RbLaRu2O6 (P4/mmm)

RbLaRu2O6 was modelled from KBiRu2O6 (P4/mmm; itself made from SrRuO3 by substitution) by replacing K by Rb, then replacing Bi by La.

Method
The geometry is from PBE (Quantum ESPRESSO, 45 Ry cutoff) under symmetry constraints. Single-point runs followed with r2SCAN (VASP). Values from the machine-learned potential SevenNet-l3i5 follow a separate relaxation.

Computing times, on virtual CPUs of a shared server
Method | k-points | One run
PBE (Quantum ESPRESSO) | 8×8×4 | 1.9 min on 8 CPUs
r2SCAN (VASP) | 8×8×4 | not given
SevenNet-l3i5 | n/a | under 1 s on 1 CPU
One run is the wall time to compute the 10-atom cell from scratch, at fixed geometry with those k-points, plus any analysis of its bands, orbitals and charges, which differs between methods.

The density of states is a broadened average over interpolated bands, and can be 20% or more from the value at the Fermi level itself. PBE often misses the gap of magnetic compounds like this one. Bulk RbLaRu2O6 was computed with parallel spins. At its relaxed geometry under PBE, one antiparallel start ends within 15 meV per magnetic atom, so the true order is left open.

Structure
{"space_group": "P4/mmm (No. 123)", "abc_angstrom": [4.034, 4.034, 7.744], "angles": [90, 90, 90], "sites": [["O", "1a", 0, 0, 0], ["O", "4i", 0, 0.5, 0.2176], ["O", "1b", 0, 0, 0.5], ["Rb", "1d", 0.5, 0.5, 0.5], ["Ru", "2g", 0, 0, 0.2553], ["La", "1c", 0.5, 0.5, 0]]}

Properties
Formation energy (eV/atom): PBE gives −1.661, SevenNet-l3i5 gives −1.647
Spin moment per atom (μB): PBE gives 0.09, r2SCAN gives 0.40
Volume per atom (Å³): PBE gives 12.60, SevenNet-l3i5 gives 12.86
Bulk modulus (GPa): SevenNet-l3i5 gives 168
Density of states at E_F (states/eV per atom): PBE gives 0.70, r2SCAN gives 0.33

It has no band gap in PBE, and the states at the Fermi level are mainly Ru d and O p.

Stability
At 0 K, SevenNet-l3i5 finds it unstable, with imaginary vibration at the zone centre (down to 34i cm⁻¹).